Computed properties of Ba3SrZr2Nb2O12 (I4mm)

This crystal was derived from Ba2ZrSnO6 (P4/mmm; itself made from BaZrO3 by substitution) by replacing 25% of the Ba by Sr in an ordered pattern, then replacing Sn by Nb.

PBEsol: plane-wave DFT, gave the structure
SevenNet-0: machine-learned potential, relaxed for itself

Computing times, on virtual CPUs of a shared Intel Xeon (Granite Rapids) server
Method | k-points | One run
PBEsol | 6×6×6 | 88 s on 1 CPU
r2SCAN | 6×6×6 | 5.5 min on 2 CPUs
HSE06 | 3×3×3 | 3.8 min on 2 CPUs
SevenNet-0 | n/a | under 1 s on 1 CPU
One run is the wall time to compute the 20-atom cell from scratch, at fixed geometry with those k-points, plus any analysis of its bands, orbitals and charges, which differs between methods.

The density of states is a broadened average over interpolated bands, and can be 20% or more from the value at the Fermi level itself.

{"space_group": "I4mm (No. 107)", "abc_angstrom": [5.818, 5.818, 16.464], "angles": [90, 90, 90], "sites": [["O", "4b", 0, 0.5, 0.3779], ["O", "8c", 0.2479, 0.2479, 0.2519], ["O", "4b", 0, 0.5, 0.1221], ["O", "8c", 0.2482, 0.2482, 0.4987], ["Zr", "4b", 0, 0.5, 0.2506], ["Nb", "4b", 0, 0.5, 0.4992], ["Sr", "2a", 0, 0, 0.3752], ["Ba", "2a", 0, 0, 0.8763], ["Ba", "2a", 0, 0, 0.124], ["Ba", "2a", 0, 0, 0.6225]]}

Property | PBEsol | SevenNet-0
Formation energy (eV/atom) | −3.142 | −3.011
Volume per atom (Å³) | 13.93 | 14.76
Density of states within 0.4 eV of E_F (states/eV per atom) | 0.20 | n/a

It has no band gap in PBEsol, and the states at the Fermi level are mainly Nb d.

At 0 K, SevenNet-0 finds it unstable, with imaginary vibration at the zone centre (down to 77i cm⁻¹).